Relaxed structures: Ge3Si3C2

In Ge3Si3C2, one Ge atom in 12 (next to 1 Ge and 3 Si) was replaced by Al, Sn or Sb. All runs used one cell of 32 atoms, in which the atoms and the lattice relaxed.

Al substituting for Ge (next to 1 Ge and 3 Si) in Ge3Si3C2 (P3m1), 1 in 12, relaxed in r2SCAN (VASP):
{"group": "P3m1", "cell": {"a": 7.045, "c": 11.983}, "sites": [["Al", "1a", 0, 0, 0.4219], ["C", "1a", 0, 0, 0.0753], ["C", "1c", "2/3", "1/3", 0.6743], ["C", "3d", 0.0003, 0.5001, 0.0755], ["C", "3d", 0.1674, 0.3349, 0.6757], ["Ge", "1a", 0, 0, 0.6225], ["Ge", "1b", "1/3", "2/3", 0.1303], ["Ge", "3d", 0.0008, 0.5004, 0.6215], ["Ge", "3d", 0.3347, 0.1673, 0.1285], ["Ge", "3d", 0.5019, 0.0038, 0.4155], ["Si", "1a", 0, 0, 0.9174], ["Si", "1b", "1/3", "2/3", 0.3334], ["Si", "1c", "2/3", "1/3", 0.8342], ["Si", "3d", 0.0004, 0.5002, 0.9179], ["Si", "3d", 0.1671, 0.3343, 0.8346], ["Si", "3d", 0.3296, 0.1648, 0.3278]]}

Al substituting for Ge (next to 1 Ge and 3 Si) in Ge3Si3C2 (P3m1), 1 in 12, relaxed in PBE (GPAW):
{"group": "P3m1", "cell": {"a": 7.092, "c": 12.123}, "sites": [["Al", "1a", 0, 0, 0.4237], ["C", "1a", 0, 0, 0.0745], ["C", "1c", "2/3", "1/3", 0.6753], ["C", "3d", 0.0003, 0.5001, 0.0749], ["C", "3d", 0.1673, 0.3346, 0.6766], ["Ge", "1a", 0, 0, 0.6245], ["Ge", "1b", "1/3", "2/3", 0.1289], ["Ge", "3d", 0.0007, 0.5004, 0.6232], ["Ge", "3d", 0.3344, 0.1672, 0.1268], ["Ge", "3d", 0.502, 0.0039, 0.4163], ["Si", "1a", 0, 0, 0.9174], ["Si", "1b", "1/3", "2/3", 0.3318], ["Si", "1c", "2/3", "1/3", 0.8342], ["Si", "3d", 0.0002, 0.5001, 0.918], ["Si", "3d", 0.1672, 0.3344, 0.8346], ["Si", "3d", 0.3279, 0.1639, 0.3263]]}

Sn substituting for Ge (next to 1 Ge and 3 Si) in Ge3Si3C2 (P3m1), 1 in 12, relaxed in r2SCAN (VASP):
{"group": "P3m1", "cell": {"a": 7.106, "c": 11.984}, "sites": [["C", "1a", 0, 0, 0.0762], ["C", "1c", "2/3", "1/3", 0.6745], ["C", "3d", 0.1673, 0.3347, 0.6767], ["C", "3d", 0.5002, 0.0005, 0.0745], ["Ge", "1a", 0, 0, 0.631], ["Ge", "1b", "1/3", "2/3", 0.1273], ["Ge", "3d", 0, 0.5, 0.6238], ["Ge", "3d", 0.0015, 0.5008, 0.4173], ["Ge", "3d", 0.336, 0.168, 0.1257], ["Si", "1a", 0, 0, 0.9172], ["Si", "1b", "1/3", "2/3", 0.3307], ["Si", "1c", "2/3", "1/3", 0.8351], ["Si", "3d", 0.1671, 0.3342, 0.8366], ["Si", "3d", 0.351, 0.1755, 0.3256], ["Si", "3d", 0.5001, 0.0003, 0.9165], ["Sn", "1a", 0, 0, 0.4181]]}

Sn substituting for Ge (next to 1 Ge and 3 Si) in Ge3Si3C2 (P3m1), 1 in 12, relaxed in PBE (GPAW):
{"group": "P3m1", "cell": {"a": 7.162, "c": 12.114}, "sites": [["C", "1a", 0, 0, 0.0755], ["C", "1c", "2/3", "1/3", 0.6755], ["C", "3d", 0.1672, 0.3343, 0.6776], ["C", "3d", 0.5003, 0.0006, 0.0737], ["Ge", "1a", 0, 0, 0.6321], ["Ge", "1b", "1/3", "2/3", 0.1257], ["Ge", "3d", 0.0001, 0.5, 0.6257], ["Ge", "3d", 0.0025, 0.5012, 0.4183], ["Ge", "3d", 0.336, 0.168, 0.1243], ["Si", "1a", 0, 0, 0.9173], ["Si", "1b", "1/3", "2/3", 0.3291], ["Si", "1c", "2/3", "1/3", 0.8351], ["Si", "3d", 0.167, 0.334, 0.8366], ["Si", "3d", 0.3519, 0.1759, 0.3246], ["Si", "3d", 0.5002, 0.0003, 0.9163], ["Sn", "1a", 0, 0, 0.4182]]}

Sb substituting for Ge (next to 1 Ge and 3 Si) in Ge3Si3C2 (P3m1), 1 in 12, relaxed in r2SCAN (VASP):
{"group": "P3m1", "cell": {"a": 7.143, "c": 11.923}, "sites": [["C", "1a", 0, 0, 0.0762], ["C", "1c", "2/3", "1/3", 0.6741], ["C", "3d", 0.1677, 0.3354, 0.6757], ["C", "3d", 0.5004, 0.0008, 0.0748], ["Ge", "1a", 0, 0, 0.6367], ["Ge", "1b", "1/3", "2/3", 0.1266], ["Ge", "3d", 0.0041, 0.502, 0.4175], ["Ge", "3d", 0.3357, 0.1678, 0.1248], ["Ge", "3d", 0.5003, 0.0005, 0.6241], ["Sb", "1a", 0, 0, 0.4155], ["Si", "1a", 0, 0, 0.9161], ["Si", "1b", "1/3", "2/3", 0.3305], ["Si", "1c", "2/3", "1/3", 0.8355], ["Si", "3d", 0.1672, 0.3343, 0.837], ["Si", "3d", 0.356, 0.178, 0.3267], ["Si", "3d", 0.5003, 0.0005, 0.9157]]}

Sb substituting for Ge (next to 1 Ge and 3 Si) in Ge3Si3C2 (P3m1), 1 in 12, relaxed in PBE (GPAW):
{"group": "P3m1", "cell": {"a": 7.198, "c": 12.051}, "sites": [["C", "1a", 0, 0, 0.0756], ["C", "1c", "2/3", "1/3", 0.675], ["C", "3d", 0.1677, 0.3354, 0.6765], ["C", "3d", 0.5004, 0.0008, 0.0741], ["Ge", "1a", 0, 0, 0.6372], ["Ge", "1b", "1/3", "2/3", 0.1252], ["Ge", "3d", 0.0049, 0.5025, 0.4185], ["Ge", "3d", 0.3357, 0.1678, 0.1238], ["Ge", "3d", 0.5002, 0.0004, 0.6261], ["Sb", "1a", 0, 0, 0.4148], ["Si", "1a", 0, 0, 0.9164], ["Si", "1b", "1/3", "2/3", 0.3289], ["Si", "1c", "2/3", "1/3", 0.8352], ["Si", "3d", 0.1671, 0.3341, 0.8367], ["Si", "3d", 0.3563, 0.1782, 0.3258], ["Si", "3d", 0.5003, 0.0006, 0.9159]]}
